Orthorhombic Ba4Sr6PdRh from first principles

This crystal was modelled from Ba2Sr3Pd (Immm) by making a 1 + 1 superlattice of Pd and Pt (001) planes (on the ordered crystal's own axes), then replacing Pt by Rh.

How was it computed?
The geometry is from PBEsol (GPAW, 650 eV cutoff) under symmetry constraints. Values from the machine-learned potential MACE-MPA-0 follow a separate relaxation.

Computing times, on virtual CPUs of a shared Intel Xeon server
Method | k-points | One run
PBEsol (GPAW) | 7×5×2 | 4.5 min on 8 CPUs
MACE-MPA-0 | n/a | under 1 s on 1 CPU
One run is the wall time to compute the 12-atom cell from scratch, at fixed geometry with those k-points, plus any analysis of its bands, orbitals and charges, which differs between methods.

The density of states is a broadened average over interpolated bands, and can be 20% or more from the value at the Fermi level itself.

Where are the atoms?
data_Ba4Sr6PdRh
_symmetry_space_group_name_H-M 'Pmmm'
_symmetry_Int_Tables_number 47
_cell_length_a 4.406
_cell_length_b 5.899
_cell_length_c 21.666
_cell_angle_alpha 90
_cell_angle_beta 90
_cell_angle_gamma 90
loop_
_atom_site_label
_atom_site_fract_x
_atom_site_fract_y
_atom_site_fract_z
Sr1 0 0 0
Sr2 0.5 0.5 0.5
Sr3 0 0 0.4058
Sr4 0.5 0.5 0.0893
Rh1 0 0.5 0
Pd1 0.5 0 0.5
Ba1 0 0 0.1937
Ba2 0.5 0.5 0.3024

What is known of its stability?
At 0 K, MACE-MPA-0 finds no imaginary vibration in a supercell of 48 atoms.

What does the calculation predict?
Property | Method and value
Formation energy (eV/atom) | PBEsol gives −0.136, MACE-MPA-0 gives −0.173
Volume per atom (Å³) | PBEsol gives 46.93, MACE-MPA-0 gives 49.26
Bulk modulus (GPa) | MACE-MPA-0 gives 15
Density of states within 0.4 eV of E_F (states/eV per atom) | PBEsol gives 1.04

It has no band gap in PBEsol.